Relaxed structures: Hf3RhPd2Al3

The outermost plane of Pd on both faces of a (10-10) film of Hf3RhPd2Al3 was replaced by Li, Ag or Pt. The film has 18 atoms in its cell. They relaxed, at the in-plane lattice that an earlier step gave it.

A (10-10) film of Hf3RhPd2Al3, about 12 Å thick (on the ordered crystal's own axes), relaxed in PBEsol:
18
Lattice="3.537 0 0 0 7.0537 0 0 0 24.1155" pbc="T T F"
Hf 0 2.16 6.779
Pd 1.768 0.077 7.048
Al 1.768 4.502 7.293
Hf 0 6.327 8.932
Rh 0 3.494 8.995
Al 1.768 1.706 9.1
Al 1.768 4.39 10.558
Pd 1.768 7.015 11.023
Hf 0 2.072 11.5
Hf 0 5.598 12.616
Pd 1.768 3.488 13.092
Al 1.768 0.863 13.557
Al 1.768 5.233 15.015
Rh 0 7.021 15.121
Hf 0 2.8 15.183
Al 1.768 0.976 16.822
Pd 1.768 3.603 17.067
Hf 0 5.687 17.337

A (10-10) film of Hf3RhPd2Al3, about 12 Å thick (on the ordered crystal's own axes), with Li for the outermost Pd, relaxed in PBEsol:
18
Lattice="3.537 0 0 0 7.0537 0 0 0 23.5521" pbc="T T F"
Li 1.768 6.859 6.106
Hf 0 2.319 6.532
Al 1.768 4.453 7.278
Hf 0 6.372 8.632
Al 1.768 1.651 8.701
Rh 0 3.468 8.874
Al 1.768 4.49 10.286
Pd 1.768 0.02 10.729
Hf 0 2.111 11.233
Hf 0 5.638 12.319
Pd 1.768 3.547 12.823
Al 1.768 0.963 13.266
Rh 0 6.994 14.678
Hf 0 2.845 14.92
Al 1.768 5.178 14.852
Al 1.768 0.926 16.274
Hf 0 5.846 17.02
Li 1.768 3.332 17.447

A (10-10) film of Hf3RhPd2Al3, about 12 Å thick (on the ordered crystal's own axes), with Ag for the outermost Pd, relaxed in PBEsol:
18
Lattice="3.537 0 0 0 7.0537 0 0 0 23.5521" pbc="T T F"
Hf 0 2.286 6.457
Ag 1.768 0.011 6.579
Al 1.768 4.47 7.091
Hf 0 6.301 8.7
Al 1.768 1.696 8.772
Rh 0 3.498 8.767
Al 1.768 4.392 10.294
Pd 1.768 7.013 10.726
Hf 0 2.075 11.225
Hf 0 5.602 12.327
Pd 1.768 3.486 12.826
Al 1.768 0.865 13.258
Al 1.768 5.223 14.78
Rh 0 7.025 14.785
Hf 0 2.774 14.852
Al 1.768 0.944 16.461
Ag 1.768 3.538 16.973
Hf 0 5.812 17.095

A (10-10) film of Hf3RhPd2Al3, about 12 Å thick (on the ordered crystal's own axes), with Pt for the outermost Pd, relaxed in PBEsol:
18
Lattice="3.537 0 0 0 7.0537 0 0 0 23.5521" pbc="T T F"
Hf 0 2.104 6.484
Pt 1.768 0.076 6.819
Al 1.768 4.509 6.992
Hf 0 6.332 8.65
Rh 0 3.504 8.684
Al 1.768 1.731 8.834
Al 1.768 4.388 10.271
Pd 1.768 7.021 10.75
Hf 0 2.078 11.215
Hf 0 5.605 12.337
Pd 1.768 3.494 12.802
Al 1.768 0.861 13.281
Al 1.768 5.257 14.718
Hf 0 2.805 14.902
Rh 0 7.031 14.868
Al 1.768 0.982 16.56
Pt 1.768 3.603 16.734
Hf 0 5.631 17.068
